Relaxed structures: NiCu2

One point defect at a time was put into NiCu2: Ni vacancy; Cu-on-Ni antisite; B interstitial. The perfect cell has 27 atoms. Its lattice was held, and the atoms relaxed.

A neutral Ni vacancy in NiCu2 (P-3m1), 27-atom cell, spin-polarized, relaxed in r2SCAN:
{"group": "R-3m", "cell": {"a": 7.478, "c": 18.43}, "sites": [["Cu", "18h", 0.1102, 0.2203, 0.8919], ["Cu", "18h", 0.1106, 0.5553, 0.2234], ["Cu", "18h", 0.1108, 0.2217, 0.2216], ["Ni", "6c", 0, 0, 0.3327], ["Ni", "18f", 0, 0.3363, 0]]}

A neutral Ni vacancy in NiCu2 (P-3m1), 27-atom cell, spin-polarized, relaxed in PBEsol:
{"group": "R-3m", "cell": {"a": 7.457, "c": 18.367}, "sites": [["Cu", "18h", 0.11, 0.2201, 0.8919], ["Cu", "18h", 0.1104, 0.5552, 0.2236], ["Cu", "18h", 0.1109, 0.2219, 0.222], ["Ni", "6c", 0, 0, 0.3329], ["Ni", "18f", 0, 0.3347, 0]]}

A neutral Ni vacancy in NiCu2 (P-3m1), 27-atom cell, spin-polarized, relaxed in r2SCAN+rVV10:
{"group": "R-3m", "cell": {"a": 7.449, "c": 18.356}, "sites": [["Cu", "18h", 0.1101, 0.2202, 0.8919], ["Cu", "18h", 0.1107, 0.5553, 0.2234], ["Cu", "18h", 0.1108, 0.2217, 0.2216], ["Ni", "6c", 0, 0, 0.3327], ["Ni", "18f", 0, 0.3357, 0]]}

A neutral Cu-on-Ni antisite in NiCu2 (P-3m1), 27-atom cell, spin-polarized, relaxed in r2SCAN:
{"group": "R-3m", "cell": {"a": 7.478, "c": 18.43}, "sites": [["Cu", "3a", 0, 0, 0], ["Cu", "18h", 0.1104, 0.5552, 0.5563], ["Cu", "18h", 0.111, 0.222, 0.2226], ["Cu", "18h", 0.1111, 0.5555, 0.2231], ["Ni", "6c", 0, 0, 0.3332], ["Ni", "18f", 0, 0.3358, 0]]}

A neutral Cu-on-Ni antisite in NiCu2 (P-3m1), 27-atom cell, spin-polarized, relaxed in PBEsol:
{"group": "R-3m", "cell": {"a": 7.457, "c": 18.367}, "sites": [["Cu", "3a", 0, 0, 0], ["Cu", "18h", 0.1104, 0.5552, 0.5563], ["Cu", "18h", 0.111, 0.222, 0.2228], ["Cu", "18h", 0.111, 0.5555, 0.2232], ["Ni", "6c", 0, 0, 0.3332], ["Ni", "18f", 0, 0.3355, 0]]}

A neutral Cu-on-Ni antisite in NiCu2 (P-3m1), 27-atom cell, spin-polarized, relaxed in r2SCAN+rVV10:
{"group": "R-3m", "cell": {"a": 7.449, "c": 18.356}, "sites": [["Cu", "3a", 0, 0, 0], ["Cu", "18h", 0.1104, 0.5552, 0.5563], ["Cu", "18h", 0.111, 0.222, 0.2226], ["Cu", "18h", 0.1111, 0.5555, 0.2231], ["Ni", "6c", 0, 0, 0.3332], ["Ni", "18f", 0, 0.3357, 0]]}

A neutral B interstitial in NiCu2 (P-3m1), 27-atom cell, relaxed in r2SCAN:
{"group": "R3m", "cell": {"a": 7.478, "c": 18.43}, "sites": [["B", "3a", 0, 0, 0.5035], ["Cu", "3a", 0, 0, 0.3263], ["Cu", "3a", 0, 0, 0.6591], ["Cu", "3a", 0, 0, 0.9921], ["Cu", "9b", 0.2166, 0.4332, 0.1026], ["Cu", "9b", 0.2199, 0.1099, 0.7717], ["Cu", "9b", 0.2219, 0.1109, 0.1056], ["Cu", "18c", 0.0009, 0.3341, 0.9933], ["Ni", "9b", 0.0894, 0.5447, 0.2196], ["Ni", "9b", 0.1089, 0.2179, 0.2163], ["Ni", "9b", 0.1094, 0.5547, 0.5487]]}

A neutral B interstitial in NiCu2 (P-3m1), 27-atom cell, relaxed in PBEsol:
{"group": "R3m", "cell": {"a": 7.457, "c": 18.367}, "sites": [["B", "3a", 0, 0, 0.5026], ["Cu", "3a", 0, 0, 0.3263], ["Cu", "3a", 0, 0, 0.6592], ["Cu", "3a", 0, 0, 0.9923], ["Cu", "9b", 0.2163, 0.4327, 0.1025], ["Cu", "9b", 0.22, 0.11, 0.7717], ["Cu", "9b", 0.2219, 0.111, 0.1056], ["Cu", "18c", 0.0008, 0.334, 0.9933], ["Ni", "9b", 0.0899, 0.5449, 0.2197], ["Ni", "9b", 0.1092, 0.2183, 0.2164], ["Ni", "9b", 0.1095, 0.5548, 0.5488]]}

A neutral B interstitial in NiCu2 (P-3m1), 27-atom cell, relaxed in r2SCAN+rVV10:
{"group": "R3m", "cell": {"a": 7.449, "c": 18.356}, "sites": [["B", "3a", 0, 0, 0.1514], ["Cu", "3a", 0, 0, 0.3285], ["Cu", "3a", 0, 0, 0.6626], ["Cu", "3a", 0, 0, 0.9956], ["Cu", "9b", 0.0997, 0.5498, 0.8856], ["Cu", "9b", 0.11, 0.22, 0.8831], ["Cu", "9b", 0.1109, 0.2219, 0.5492], ["Cu", "18c", 0.0001, 0.3326, 0.3281], ["Ni", "9b", 0.2113, 0.4227, 0.7684], ["Ni", "9b", 0.218, 0.109, 0.4384], ["Ni", "9b", 0.2214, 0.4427, 0.4394]]}
